Relaxed structures: GaAs

A uniaxial stress strained GaAs along [111]. Positive strain is tensile. The atoms and the rest of the lattice relaxed, so that the only stress is the imposed one.

GaAs (F-43m), -1.5% uniaxial strain along [111], relaxed in PBE (VASP):
{"group": "R3m", "cell": {"a": 4.076, "c": 9.805}, "sites": [["As", "3a", 0, 0, 0.7492], ["Ga", "3a", 0, 0, 0.0008]]}

GaAs (F-43m), -3% uniaxial strain along [111], relaxed in PBE (VASP):
{"group": "R3m", "cell": {"a": 4.089, "c": 9.656}, "sites": [["As", "3a", 0, 0, 0.7482], ["Ga", "3a", 0, 0, 0.0018]]}

GaAs (F-43m), -4.5% uniaxial strain along [111], relaxed in PBE (VASP):
{"group": "R3m", "cell": {"a": 4.102, "c": 9.507}, "sites": [["As", "3a", 0, 0, 0.7471], ["Ga", "3a", 0, 0, 0.0029]]}

GaAs (F-43m), -4.5% uniaxial strain along [111], other dimensions held, relaxed in PBE (VASP):
{"group": "R3m", "cell": {"a": 4.064, "c": 9.507}, "sites": [["As", "3a", 0, 0, 0.2524], ["Ga", "3a", 0, 0, 0.9976]]}
